Relaxed structures: Cd5Se4Te

In Cd5Se4Te, every Cd atom was replaced by Mg, Zn or Hg. Each began in the structure of Cd5Se4Te, and the atoms and the lattice relaxed within its symmetry.

Cd5Se4Te (Imm2), relaxed in optB88-vdW (CP2K):
{"group": "Imm2", "cell": {"a": 4.465, "b": 22.314, "c": 6.291}, "sites": [["Cd", "2a", 0, 0, 0.0283], ["Cd", "4d", 0, 0.1992, 0.9914], ["Cd", "4d", 0, 0.3936, 0.9946], ["Se", "4d", 0, 0.1032, 0.2517], ["Se", "4d", 0, 0.2967, 0.249], ["Te", "2b", 0, 0.5, 0.2485]]}

Zn5Se4Te (Imm2), relaxed in optB88-vdW (CP2K):
{"group": "Imm2", "cell": {"a": 4.145, "b": 20.7, "c": 5.819}, "sites": [["Se", "4d", 0, 0.1035, 0.2512], ["Se", "4d", 0, 0.297, 0.2485], ["Te", "2b", 0, 0.5, 0.2502], ["Zn", "2a", 0, 0, 0.0303], ["Zn", "4d", 0, 0.1996, 0.9914], ["Zn", "4d", 0, 0.3935, 0.9936]]}

Hg5Se4Te (Imm2), relaxed in optB88-vdW (CP2K):
{"group": "Imm2", "cell": {"a": 4.512, "b": 22.535, "c": 6.358}, "sites": [["Hg", "2a", 0, 0, 0.0279], ["Hg", "4d", 0, 0.1961, 0.9857], ["Hg", "4d", 0, 0.3929, 0.9997], ["Se", "4d", 0, 0.1026, 0.2543], ["Se", "4d", 0, 0.2951, 0.2471], ["Te", "2b", 0, 0.5, 0.2486]]}

Hg5Se4Te (Cm), held on the lattice of Cd5Se4Te, relaxed in PBEsol (VASP):
{"group": "Cm", "cell": {"a": 7.548, "b": 21.827, "c": 4.367, "beta": 125.35}, "sites": [["Hg", "2a", 0.4719, 0.5, 0.9712], ["Hg", "4b", 0.0016, 0.3944, 0.0021], ["Hg", "4b", 0.0123, 0.1978, 0.0122], ["Se", "4b", 0.2471, 0.3971, 0.7474], ["Se", "4b", 0.2531, 0.2038, 0.7531], ["Te", "2a", 0.2497, 0, 0.7491]]}

Hg5Se4Te (Cm), held on the lattice of Cd5Se4Te, relaxed in optB88-vdW (CP2K):
{"group": "Cm", "cell": {"a": 7.715, "b": 22.315, "c": 4.464, "beta": 125.36}, "sites": [["Hg", "2a", 0.0283, 0, 0.0283], ["Hg", "4b", 0.0022, 0.3921, 0.0024], ["Hg", "4b", 0.4825, 0.3057, 0.9823], ["Se", "4b", 0.2463, 0.2937, 0.2462], ["Se", "4b", 0.256, 0.1024, 0.2561], ["Te", "2a", 0.2477, 0.5, 0.2477]]}
